Relaxed structures: Mg5AgSn4

One point defect at a time was put into Mg5AgSn4: Mg-on-Sn antisite (site 1 of 2); H interstitial. The perfect cell has 40 atoms. Its lattice was held, and the atoms relaxed.

A neutral Mg-on-Sn antisite (site 1 of 2) in Mg5AgSn4 (P4/mmm), 40-atom cell, relaxed in r2SCAN:
{"group": "I4mm", "cell": {"a": 6.714, "c": 39.806}, "sites": [["Ag", "2a", 0, 0, 0.4998], ["Ag", "2a", 0, 0, 0.9998], ["Ag", "4b", 0, 0.5, 0.4999], ["Mg", "2a", 0, 0, 0.3032], ["Mg", "8c", 0.2479, 0.2479, 0.8569], ["Mg", "8c", 0.2484, 0.2484, 0.7489], ["Mg", "8c", 0.249, 0.249, 0.4594], ["Mg", "8c", 0.25, 0.25, 0.6444], ["Mg", "8c", 0.25, 0.25, 0.0404], ["Sn", "2a", 0, 0, 0.0923], ["Sn", "2a", 0, 0, 0.1979], ["Sn", "2a", 0, 0, 0.4065], ["Sn", "2a", 0, 0, 0.5922], ["Sn", "2a", 0, 0, 0.6966], ["Sn", "2a", 0, 0, 0.8029], ["Sn", "2a", 0, 0, 0.9088], ["Sn", "4b", 0, 0.5, 0.0921], ["Sn", "4b", 0, 0.5, 0.1965], ["Sn", "4b", 0, 0.5, 0.303], ["Sn", "4b", 0, 0.5, 0.4084]]}

A neutral Mg-on-Sn antisite (site 1 of 2) in Mg5AgSn4 (P4/mmm), 40-atom cell, relaxed in PBEsol:
{"group": "I4mm", "cell": {"a": 6.646, "c": 40.152}, "sites": [["Ag", "2a", 0, 0, 0.0003], ["Ag", "2a", 0, 0, 0.4997], ["Ag", "4b", 0, 0.5, 0.0002], ["Mg", "2a", 0, 0, 0.3024], ["Mg", "8c", 0.2491, 0.2491, 0.7489], ["Mg", "8c", 0.2493, 0.2493, 0.8555], ["Mg", "8c", 0.2493, 0.2493, 0.5405], ["Mg", "8c", 0.2498, 0.2498, 0.1453], ["Mg", "8c", 0.2499, 0.2499, 0.9597], ["Sn", "2a", 0, 0, 0.093], ["Sn", "2a", 0, 0, 0.1979], ["Sn", "2a", 0, 0, 0.4067], ["Sn", "2a", 0, 0, 0.5933], ["Sn", "2a", 0, 0, 0.6969], ["Sn", "2a", 0, 0, 0.8023], ["Sn", "2a", 0, 0, 0.9076], ["Sn", "4b", 0, 0.5, 0.0932], ["Sn", "4b", 0, 0.5, 0.1967], ["Sn", "4b", 0, 0.5, 0.3022], ["Sn", "4b", 0, 0.5, 0.4077]]}

A neutral H interstitial in Mg5AgSn4 (P4/mmm), 40-atom cell, relaxed in r2SCAN:
41
Lattice="0 6.7142 0 -6.7142 0 0 3.3571 3.3571 19.9029" pbc="T T T"
Mg -0.042 0.026 0.048
Mg -0.042 3.331 0.048
H -3.402 1.679 0.794
Sn -5.022 5.036 2.092
Sn -1.775 5.036 2.093
Sn -5.221 1.679 2.3
Sn -1.576 1.679 2.301
Mg -3.399 3.348 4.232
Mg -3.399 6.724 4.232
Mg -0.041 3.42 4.367
Mg -0.041 6.652 4.367
Sn -5.061 1.679 6.336
Sn -1.736 1.679 6.336
Sn -5.028 5.036 6.348
Sn -1.768 5.036 6.348
Mg -3.398 3.348 8.4
Mg -0.04 3.368 8.365
Mg -3.398 6.723 8.4
Mg -0.04 6.704 8.365
Ag -1.721 5.036 9.989
Ag 1.64 5.036 9.99
Ag -1.702 8.393 9.976
Ag 1.621 8.393 9.977
Mg -3.397 3.347 11.589
Mg -0.041 3.358 11.579
Mg -3.397 6.724 11.589
Mg -0.041 6.713 11.579
Sn -1.713 5.036 13.638
Sn 1.633 5.036 13.638
Sn -1.693 8.393 13.642
Sn 1.611 8.393 13.642
Mg -3.397 3.342 15.664
Mg -0.041 3.37 15.732
Mg -3.397 6.73 15.664
Mg -0.041 6.701 15.732
Sn -1.799 5.036 17.765
Sn 1.716 5.036 17.764
Sn -1.737 8.393 17.793
Sn 1.656 8.393 17.792
Mg -0.041 3.369 19.819
Mg -0.041 6.702 19.819
